Crystal record: ZrRuSi2 (Pmc21)

ZrRuSi2 was built from ZrPtSi2 (Pmc21; itself made from PtSi by substitution) by replacing Pt by Ru.

Structure relaxed by PBEsol in the program Quantum ESPRESSO. Relaxed separately: the machine-learned potential PET-MAD-S 1.6 and PW91 (VASP).

Computing times, on virtual CPUs of a shared server
Method | k-points | One run
PBEsol (Quantum ESPRESSO) | 12×5×6 | 2.1 min on 8 CPUs
PW91 (VASP) | 12×5×6 | not given
r2SCAN (VASP) | 12×5×6 | not given
PET-MAD-S 1.6 | n/a | under 1 s on 1 CPU
One run is the wall time to compute the 8-atom cell from scratch, at fixed geometry with those k-points, plus any analysis of its bands, orbitals and charges, which differs between methods.

The density of states is a broadened average over interpolated bands, and can be 20% or more from the value at the Fermi level itself.

Formation energy (eV/atom): PBEsol gives −0.614, PET-MAD-S 1.6 gives −0.572, PW91 gives −0.528
Volume per atom (Å³): PBEsol gives 15.53, PET-MAD-S 1.6 gives 15.79, PW91 gives 16.09
Bulk modulus (GPa): PET-MAD-S 1.6 gives 147
Density of states at E_F (states/eV per atom): PBEsol gives 0.47, PW91 gives 0.47

It has no band gap in PBEsol, and the states at the Fermi level are mainly Zr d and Ru d.

At 0 K, PET-MAD-S 1.6 finds no imaginary vibration in a supercell of 64 atoms.

The crystal is orthorhombic (Pmc21). Its primitive cell in POSCAR format:
ZrRuSi2
1.0
0 0 3.0293
7.0546 0 0
0 5.8123 0
Si Zr Ru
4 2 2
Direct
0.5 0.8357 0.3234
0 0.7429 0.6693
0.5 0.1643 0.8234
0 0.2571 0.1693
0.5 0.4408 0.4997
0.5 0.5592 0.9997
0 0.065 0.5077
0 0.935 0.0077